Relaxed structures: PdSeS

In PdSeS, one S atom in 8 was replaced by N, As or Sb. All runs used one cell of 24 atoms, in which the atoms and the lattice relaxed.

PdSeS (P21/c), relaxed in r2SCAN+rVV10:
{"group": "P2_1/c", "cell": {"a": 5.596, "b": 5.706, "c": 7.728, "beta": 92.62}, "sites": [["Pd", "2a", 0, 0, 0], ["Pd", "2d", 0.5, 0, 0.5], ["S", "4e", 0.3971, 0.1153, 0.0729], ["Se", "4e", 0.1128, 0.6118, 0.1043]]}

N substituting for S in PdSeS (P21/c), 1 in 8, spin-polarized, relaxed in r2SCAN+rVV10:
24
Lattice="-5.5402 5.6433 -0.1291 5.5382 5.6409 0.1746 5.3242 -0.0336 -7.5645" pbc="T T T"
Pd 2.572 2.841 -7.602
Pd -0.187 5.626 -7.569
N 3.168 6.25 -7.562
S 8.637 6.248 -6.844
Se 4.709 3.466 -6.7
Se 4.712 8.984 -6.715
Se 0.503 6.25 -4.678
Se 6.021 6.235 -4.465
S 2.091 3.444 -4.349
S 2.098 9.09 -4.337
Pd -2.872 5.618 -3.9
Pd -0.105 2.799 -3.832
Pd -0.105 8.44 -3.821
Pd 2.66 5.619 -3.749
S 3.237 2.149 -3.159
S 3.233 7.79 -3.144
Se -0.686 5.008 -3.029
Se 4.826 4.99 -2.843
Se 0.618 7.883 -0.805
Se 0.557 2.198 -0.747
S -3.24 5.142 -0.452
S 2.141 4.939 -0.396
Pd -0.112 5.656 -0.072
Pd -2.768 8.346 -0.064

N substituting for S in PdSeS (P21/c), 1 in 8, spin-polarized, relaxed in rVV10:
24
Lattice="-5.6875 5.7724 -0.1014 5.6804 5.7644 0.1168 5.5198 -0.0168 -7.4962" pbc="T T T"
Pd 2.688 2.932 -7.52
Pd -0.128 5.769 -7.478
N 3.289 6.395 -7.463
S 8.914 6.4 -6.823
Se 4.892 9.208 -6.653
Se 4.884 3.56 -6.615
Se 0.553 6.398 -4.677
Se 6.198 6.375 -4.482
S 2.169 3.526 -4.323
S 2.175 9.293 -4.332
Pd -0.08 2.869 -3.785
Pd -0.082 8.639 -3.792
Pd 2.757 5.753 -3.726
Pd 2.758 11.516 -3.725
S 3.351 2.209 -3.135
S 3.347 7.977 -3.133
Se -0.671 5.135 -2.982
Se 4.977 5.109 -2.817
Se 0.569 2.253 -0.765
Se 0.624 8.054 -0.835
S -3.303 5.282 -0.479
S 2.189 5.051 -0.422
Pd -0.13 5.784 -0.072
Pd -2.845 8.534 -0.057

As substituting for S in PdSeS (P21/c), 1 in 8, relaxed in r2SCAN+rVV10:
24
Lattice="-5.7082 5.7847 -0.0426 5.7069 5.7856 0.0794 5.6077 -0.0319 -7.1075" pbc="T T T"
Pd 5.624 5.733 -7.083
Pd 2.752 8.664 -7.044
S 9.069 6.414 -6.567
Se 4.952 3.496 -6.386
As 3.366 6.398 -6.35
Se 4.978 9.3 -6.291
Se 0.528 6.423 -4.329
Se 6.332 6.431 -4.276
S 2.197 3.518 -4.114
S 2.197 9.346 -4.045
Pd 2.818 5.792 -3.682
Pd -0.046 2.886 -3.568
Pd 5.656 2.889 -3.511
Pd -2.892 5.778 -3.549
S 3.411 2.236 -2.988
S 3.407 8.013 -2.997
Se 5.016 5.147 -2.797
Se -0.67 5.122 -2.747
Se 0.678 2.212 -0.733
Se 0.584 8.011 -0.721
S -3.5 5.089 -0.557
S 2.287 5.142 -0.579
Pd 2.839 8.645 -0.005
Pd 5.692 5.775 0.074

As substituting for S in PdSeS (P21/c), 1 in 8, relaxed in rVV10:
24
Lattice="-5.8378 5.9069 -0.0364 5.8373 5.9084 0.0427 5.7628 -0.0132 -7.1615" pbc="T T T"
Pd 5.783 5.875 -7.157
Pd 2.845 8.871 -7.124
S 9.303 6.566 -6.639
Se 5.1 3.59 -6.426
As 3.466 6.551 -6.4
Se 5.119 9.515 -6.349
Se 0.555 6.563 -4.384
Se 6.482 6.572 -4.353
S 2.265 3.594 -4.153
S 2.266 9.545 -4.113
Pd 2.891 5.923 -3.702
Pd -0.032 2.956 -3.583
Pd 5.797 2.959 -3.558
Pd -2.947 5.907 -3.577
S 3.497 2.295 -3.009
S 3.492 8.205 -3.027
Se -0.676 5.246 -2.753
Se 5.147 5.268 -2.817
Se 0.693 2.261 -0.768
Se 0.6 8.182 -0.766
S -3.581 5.193 -0.578
S 2.35 5.264 -0.622
Pd 5.824 5.898 0.034
Pd 2.908 8.826 -0.036

Sb substituting for S in PdSeS (P21/c), 1 in 8, relaxed in r2SCAN+rVV10:
24
Lattice="-5.7386 5.8281 -0.0277 5.7385 5.8305 0.063 5.6645 -0.0315 -7.1443" pbc="T T T"
Pd 8.526 2.994 -7.071
S 9.162 6.48 -6.656
Se 5.015 3.518 -6.453
Sb 3.401 6.451 -6.288
Se 5.029 9.404 -6.334
Se 0.535 6.466 -4.295
Se 6.385 6.485 -4.292
S 2.208 3.53 -4.095
S 2.219 9.412 -4.043
Pd 2.825 5.824 -3.621
Pd -0.036 2.895 -3.546
Pd 5.697 2.908 -3.531
Pd -2.899 5.813 -3.549
S 3.447 2.237 -3.014
S 3.434 8.094 -2.983
Se 5.066 5.176 -2.829
Se -0.681 5.144 -2.746
Se 0.701 2.23 -0.749
S 2.345 5.234 -0.683
Se 0.577 8.059 -0.702
S -3.577 5.065 -0.634
Pd 2.857 8.699 -0.054
Pd 0.092 5.786 0.017
Pd 5.716 5.822 0.016
